Relaxed structures: Au2Pb

One point defect at a time was put into strained Au2Pb: Pb-on-Au antisite; Pb vacancy. The perfect cell has 24 atoms. Its lattice was held, and the atoms relaxed.

Au2Pb (I41/amd), under -0.8% of biaxial strain in the (001) plane, relaxed in PBEsol (VASP):
{"group": "I4_1/amd", "origin": 2, "cell": {"a": 5.574, "c": 8.039}, "sites": [["Au", "8c", 0, 0, 0], ["Pb", "4b", 0, 0.25, 0.375]]}

Au2Pb (I41/amd), under -0.8% of biaxial strain in the (001) plane, relaxed in rSCAN (VASP):
{"group": "I4_1/amd", "origin": 2, "cell": {"a": 5.574, "c": 8.215}, "sites": [["Au", "8c", 0, 0, 0], ["Pb", "4b", 0, 0.25, 0.375]]}

A neutral Pb-on-Au antisite in Au2Pb (I41/amd), under -0.8% of biaxial strain in the (001) plane, 24-atom cell, relaxed in PBEsol (VASP):
{"group": "C2/m", "cell": {"a": 11.149, "b": 11.149, "c": 9.783, "beta": 124.74}, "sites": [["Au", "2b", 0, 0.5, 0], ["Au", "4f", 0.25, 0.25, 0.5], ["Au", "4h", 0, 0.2359, 0.5], ["Au", "4i", 0.2455, 0.5, 0.9998], ["Au", "8j", 0.2359, 0.3747, 0.7411], ["Au", "8j", 0.2428, 0.3739, 0.2459], ["Pb", "2a", 0, 0, 0], ["Pb", "4i", 0.059, 0, 0.3768], ["Pb", "4i", 0.0687, 0.5, 0.3848], ["Pb", "8j", 0.0617, 0.2573, 0.8695]]}

A neutral Pb-on-Au antisite in Au2Pb (I41/amd), under -0.8% of biaxial strain in the (001) plane, 24-atom cell, relaxed in LDA (SIESTA):
{"group": "C2/m", "cell": {"a": 11.149, "b": 11.149, "c": 9.693, "beta": 125.1}, "sites": [["Au", "2b", 0, 0.5, 0], ["Au", "4f", 0.25, 0.25, 0.5], ["Au", "4h", 0, 0.2375, 0.5], ["Au", "4i", 0.2451, 0.5, 0.9991], ["Au", "8j", 0.237, 0.3746, 0.7412], ["Au", "8j", 0.2438, 0.3739, 0.2459], ["Pb", "2a", 0, 0, 0], ["Pb", "4i", 0.0617, 0, 0.3795], ["Pb", "4i", 0.0669, 0.5, 0.3817], ["Pb", "8j", 0.0622, 0.2564, 0.8705]]}

A neutral Pb vacancy in Au2Pb (I41/amd), under -0.8% of biaxial strain in the (001) plane, 24-atom cell, relaxed in PBEsol (VASP):
{"group": "I-42m", "cell": {"a": 7.883, "c": 16.078}, "sites": [["Au", "8i", 0.1227, 0.1227, 0.3126], ["Au", "8i", 0.1281, 0.1281, 0.8106], ["Au", "16j", 0.1217, 0.371, 0.4368], ["Pb", "2b", 0, 0, 0.5], ["Pb", "4d", 0, 0.5, 0.25], ["Pb", "8i", 0.2211, 0.2211, 0.1126]]}

A neutral Pb vacancy in Au2Pb (I41/amd), under -0.8% of biaxial strain in the (001) plane, 24-atom cell, relaxed in rSCAN (VASP):
{"group": "I-42m", "cell": {"a": 7.883, "c": 16.429}, "sites": [["Au", "8i", 0.1229, 0.1229, 0.3126], ["Au", "8i", 0.1282, 0.1282, 0.81], ["Au", "16j", 0.1216, 0.3708, 0.4368], ["Pb", "2b", 0, 0, 0.5], ["Pb", "4d", 0, 0.5, 0.25], ["Pb", "8i", 0.2179, 0.2179, 0.1106]]}

A neutral Pb vacancy in Au2Pb (I41/amd), under -0.8% of biaxial strain in the (001) plane, 24-atom cell, relaxed in LDA (SIESTA):
{"group": "I-42m", "cell": {"a": 7.883, "c": 15.86}, "sites": [["Au", "8i", 0.1226, 0.1226, 0.3119], ["Au", "8i", 0.1286, 0.1286, 0.8107], ["Au", "16j", 0.1207, 0.3704, 0.4365], ["Pb", "2b", 0, 0, 0.5], ["Pb", "4d", 0, 0.5, 0.25], ["Pb", "8i", 0.2229, 0.2229, 0.1137]]}
